Y10ZnIn (I4/mmm)

This crystal was derived from Y5Zn (P4/mmm) by replacing 50% of the Zn by In in an ordered pattern.

We optimised the atoms and lattice with plane-wave r2SCAN in our DFT code, keeping the symmetry. For comparison we relaxed it with the hybrid HSE06 (our DFT code), PBEsol (our DFT code) and the machine-learned potential SevenNet-0.

Computing times, on virtual CPUs of a shared AMD EPYC server
Method | k-points | One run
r2SCAN (our DFT code) | 7×7×7 | 2.3 min on 1 CPU
PBEsol (our DFT code) | 7×7×7 | 74 s on 1 CPU
r2SCAN+rVV10 (our DFT code) | 7×7×7 | 55 s on 2 CPUs
TM (VASP) | 7×7×7 | not given
HSE06 (our DFT code) | 7×7×7 | 46 s on 16 CPUs
HISS (our DFT code) | 7×7×7 | 60 s on 16 CPUs
SevenNet-0 | n/a | under 1 s on 1 CPU
One run is the wall time to compute the 12-atom cell from scratch, at fixed geometry with those k-points, plus any analysis of its bands, orbitals and charges, which differs between methods.

HSE06 tends to make a metal's bands too wide and its moments too large, so a GGA is often nearer to measurement. The density of states is a broadened average over interpolated bands, and can be 20% or more from the value at the Fermi level itself.

The crystal is tetragonal (I4/mmm). Its primitive cell in extended XYZ format, in Å:
12
Lattice="-3.6101 3.6101 0 -3.6101 -3.6101 0 3.6101 0 14.1449" pbc="T T T"
In -1.805 -1.805 7.072
Zn -1.805 1.805 7.072
Y 0 0 0
Y -3.61 0 0
Y 0 0 5.174
Y -3.61 0 5.174
Y 0 0 8.971
Y -3.61 0 8.971
Y -1.805 -1.805 2.541
Y -1.805 1.805 2.547
Y -1.805 -1.805 11.604
Y -1.805 1.805 11.598

Property | r2SCAN | HSE06 | PBEsol | SevenNet-0
Formation energy (eV/atom) | −0.138 | −0.137 | −0.127 | −0.151
Volume per atom (Å³) | 30.73 | 31.07 | 28.74 | 30.31
Bulk modulus (GPa) | n/a | n/a | 46 | 44
Density of states within 0.4 eV of E_F (states/eV per atom) | 1.34 | 1.13 | 1.33 | n/a
Shear modulus (GPa) | n/a | n/a | 25 | 6
Debye temperature from elasticity (K) | n/a | n/a | 237 | 116

It has no band gap in r2SCAN, and the states at the Fermi level are mainly Y d. It has none in HSE06 or HISS either.

At 0 K, r2SCAN finds no imaginary vibration at the zone centre. Its r2SCAN energy of mixing from Y5Zn and Y5In in the P4/mmm structure is +9 meV/atom.